Relaxed structures: Pb5S4Se

Films of Pb5S4Se with (100) faces were cut to different thicknesses. Each has the bulk's composition, and bare surfaces. Indices refer to the conventional cell of the ordered crystal (Immm). On the cubic axes of the simpler crystal in which S and Se aren't told apart, (100) is of the type {110}. The in-plane lattice was held at the bulk's, and all atoms relaxed.

The (100) surface of Pb5S4Se (Immm), 4.3 Å film, relaxed in PBE (VASP):
20
Lattice="21.3892 0 0 0 6.0564 0 0 0 15.1377" pbc="T T F"
Se 10.695 0 6.58
Pb 6.416 3.028 6.623
Pb 10.695 3.028 6.635
Pb 14.974 3.028 6.623
Pb 2.176 3.028 6.669
Pb 19.213 3.028 6.669
S 2.162 0 6.785
S 6.39 0 6.767
S 14.999 0 6.767
S 19.227 0 6.785
S 4.305 3.028 8.371
S 8.533 3.028 8.352
S 12.856 3.028 8.352
S 17.085 3.028 8.371
Pb 0 0 8.503
Pb 4.279 0 8.514
Pb 8.519 0 8.469
Pb 12.87 0 8.469
Pb 17.11 0 8.514
Se 0 3.028 8.558

The (100) surface of Pb5S4Se (Immm), 6.4 Å film, relaxed in PBE (VASP):
30
Lattice="21.3892 0 0 0 6.0564 0 0 0 17.2754" pbc="T T F"
Se 10.695 0 6.486
S 2.146 0 6.605
S 6.406 0 6.617
S 14.984 0 6.617
S 19.243 0 6.605
Pb 2.213 3.028 6.609
Pb 10.695 3.028 6.633
Pb 19.176 3.028 6.609
Pb 6.42 3.028 6.657
Pb 14.969 3.028 6.657
Pb 0 0 8.638
Pb 4.254 0 8.638
Pb 8.461 0 8.638
Pb 12.928 0 8.638
Pb 17.135 0 8.638
Se 0 3.028 8.638
S 4.284 3.028 8.638
S 8.509 3.028 8.638
S 12.881 3.028 8.638
S 17.105 3.028 8.638
Pb 6.42 3.028 10.618
Pb 10.695 3.028 10.643
Pb 14.969 3.028 10.618
S 2.146 0 10.67
S 6.406 0 10.659
S 14.984 0 10.659
S 19.243 0 10.67
Pb 2.213 3.028 10.667
Pb 19.176 3.028 10.667
Se 10.695 0 10.789

The (100) surface of Pb5S4Se (Immm), 8.6 Å film, relaxed in PBE (VASP):
40
Lattice="21.3892 0 0 0 6.0564 0 0 0 19.4132" pbc="T T F"
Se 10.695 0 6.422
Pb 2.202 3.028 6.52
Pb 19.188 3.028 6.52
S 2.156 0 6.573
S 6.376 0 6.588
S 15.014 0 6.588
S 19.233 0 6.573
Pb 6.41 3.028 6.567
Pb 10.695 3.028 6.577
Pb 14.979 3.028 6.567
Pb 0 0 8.339
Pb 8.501 0 8.348
Pb 12.888 0 8.348
S 4.275 3.028 8.331
S 8.53 3.028 8.337
S 12.859 3.028 8.337
S 17.114 3.028 8.331
Pb 4.251 0 8.379
Pb 17.138 0 8.379
Se 0 3.028 8.392
Se 10.695 0 11.022
Pb 6.444 3.028 11.034
Pb 14.946 3.028 11.034
S 2.165 0 11.076
S 6.42 0 11.082
S 14.97 0 11.082
S 19.224 0 11.076
Pb 2.194 3.028 11.065
Pb 10.695 3.028 11.074
Pb 19.196 3.028 11.065
Pb 0 0 12.836
Pb 4.284 0 12.846
Pb 17.105 0 12.846
S 4.319 3.028 12.825
S 8.539 3.028 12.841
S 12.85 3.028 12.841
S 17.07 3.028 12.825
Pb 8.493 0 12.893
Pb 12.896 0 12.893
Se 0 3.028 12.991
